Magnetic moments of Eu3Pd4As4 (Pmmm)

The starting structure is Materials Project mp-612175.

Method
VASP relaxed the atoms and the lattice in PBE+U, with PBE PAW potentials (As, Pd, Eu), a 520 eV cutoff, Gaussian smearing of 0.1 eV, U = 6 eV on Eu f and 6×6×2 k-points along the computed cell's own vectors. The spins are collinear and spin–orbit coupling is left out, so no moment has an orbital part. An atom's moment is the part within a sphere round it, so the atoms' moments needn't add up to the cell's. In a test, a search of spin orders like the one below ended with antiparallel spins for three in four known antiferromagnets, and with parallel ones for seven in eight ferromagnets.

Computing times, on virtual CPUs of a shared Intel Xeon server
Method | k-points | Work | Runs | Total CPU time
PBE+U (VASP) | 6×6×2 | 1 cell of 11 atoms, relaxed | 10 | 54 h
A total includes any relaxation, mostly from another method's geometry, and further runs for band edges, spin states, other properties or references, whose cells and meshes can differ.

The PBE+U formation energy is against the pure elements, each relaxed by the same method, and has no fitted corrections. In a test on known compounds, such values lay typically 0.05 eV per atom from measured enthalpies, and over 0.18 in one case of ten. It doesn't show whether the crystal is stable against other compounds.

Structure
The crystal is orthorhombic, Pmmm (No. 47), with a = 4.294 Å, b = 4.384 Å, c = 12.734 Å. These and the sites are of the conventional cell, and the computed one has 11 atoms.

Element | Site | Position | Spin moment in PBE+U (μB)
As | 2q | 0, 0, 0.3851 | −0.02
As | 2r | 0, 1/2, 0.1017 | −0.03
Pd | 2q | 0, 0, 0.1892 | −0.03
Pd | 1d | 1/2, 0, 1/2 | −0.02
Pd | 1g | 0, 1/2, 1/2 | −0.02
Eu | 2t | 1/2, 1/2, 0.2996 | 6.72
Eu | 1b | 1/2, 0, 0 | 6.72

Results
Property | Method and value
Net spin moment of the 11-atom cell | PBE+U gives 20.98 μB
Formation energy | PBE+U gives −0.899 eV/atom
Volume | PBE+U gives 21.79 Å³ per atom

In PBE+U the state given has parallel spins, and no gap or one of under 0.1 eV. Its spins started with sizes of 7 μB on Eu. The crystal was first relaxed from a start with parallel spins, and two other patterns of signs were then tried at that geometry. The first state is the one given. The nearest other had antiparallel spins that cancel, and lay within 1 meV per atom of Eu of it, above or below. So small a difference leaves the true order open. The relaxation kept the symmetry of the atoms and their starting spins. Any distortions of under 0.02 Å were then averaged out.